Relaxed structures: CaIn2P2

In CaIn2P2, every Ca atom was replaced by Mg, Sr or Ba. Each began in the structure of CaIn2P2, and the atoms and the lattice relaxed within its symmetry.

MgIn2P2 (R-3m), relaxed in PBEsol (Quantum ESPRESSO):
{"group": "R-3m", "cell": {"a": 3.915, "c": 25.331}, "sites": [["In", "6c", 0, 0, 0.445], ["Mg", "3a", 0, 0, 0], ["P", "6c", 0, 0, 0.2719]]}

SrIn2P2 (R-3m), held on the lattice of CaIn2P2, relaxed in r2SCAN (VASP):
{"group": "R-3m", "cell": {"a": 4.054, "c": 26.216}, "sites": [["In", "6c", 0, 0, 0.4481], ["P", "6c", 0, 0, 0.2612], ["Sr", "3a", 0, 0, 0]]}

SrIn2P2 (R-3m), held on the lattice of CaIn2P2, relaxed in PBEsol (Quantum ESPRESSO):
{"group": "R-3m", "cell": {"a": 4.022, "c": 25.884}, "sites": [["In", "6c", 0, 0, 0.4478], ["P", "6c", 0, 0, 0.2619], ["Sr", "3a", 0, 0, 0]]}
